Relaxed structures: Li2AgF4

The amount of Mg in Li2AgF4 was varied, by putting it in place of one Li atom (site 1 of 2) in cells of 28 and 14 atoms. In each cell the atoms and the lattice relaxed.

Li2AgF4 (C2/c), relaxed in PBE (VASP):
{"group": "C2/c", "cell": {"a": 11.22, "b": 5.947, "c": 5.095, "beta": 106.07}, "sites": [["Ag", "4c", 0.25, 0.25, 0], ["F", "8f", 0.0996, 0.3696, 0.139], ["F", "8f", 0.1065, 0.124, 0.6672], ["Li", "4e", 0, 0.1255, 0.25], ["Li", "4e", 0, 0.3817, 0.75]]}

Mg substituting for Li (site 1 of 2) in Li2AgF4 (C2/c), 12.5% Mg, relaxed in PBE (VASP):
28
Lattice="0 -5.9925 0 -5.6996 2.9963 0.0023 2.9334 0 -9.7856" pbc="T T T"
F -1.805 -0.77 -9.101
F -1.866 2.269 -9.01
Li 2.574 -5.204 -8.656
Li -3.086 0.668 -8.629
F 1.267 -0.731 -8.063
F 1.334 -3.761 -8.028
Ag -0.627 -4.482 -7.413
F -2.594 0.795 -6.635
F -2.573 -2.294 -6.518
Li 1.833 -3.719 -6.116
Mg 1.833 -0.76 -6.116
F 0.54 -5.29 -5.711
F 0.561 -2.201 -5.595
Ag -1.406 -1.486 -4.817
F -3.367 -0.765 -4.202
F -3.3 2.265 -4.167
Li 1.053 -2.328 -3.601
Li -4.607 -2.208 -3.574
F -0.166 -0.728 -3.219
F -0.228 -3.767 -3.129
Ag -2.129 1.493 -2.443
F -4.029 0.769 -1.758
F -4.016 -2.256 -1.65
Li 0.367 -3.71 -1.223
Li 0.367 -0.755 -1.223
F -0.951 -5.253 -0.794
F -0.937 -2.227 -0.686
Ag -2.838 -1.503 -0.002

Mg substituting for Li (site 1 of 2) in Li2AgF4 (C2/c), 25% Mg, relaxed in PBE (VASP):
14
Lattice="1.4741 0 -4.913 0 -6.0285 0 -5.7913 3.0142 -0.0161" pbc="T T T"
Ag -1.435 -1.508 -4.861
F -3.41 -0.762 -4.246
F -3.413 2.289 -4.223
Li 1.106 -5.203 -3.685
Li 1.106 -2.383 -3.685
F -0.167 -0.726 -3.162
F -0.17 -3.777 -3.14
Ag -2.145 1.506 -2.525
F -4.147 0.804 -1.773
F -4.132 -2.312 -1.684
Li 0.369 -3.746 -1.228
Mg 0.369 -0.76 -1.228
F -0.922 -5.326 -0.789
F -0.907 -2.211 -0.699
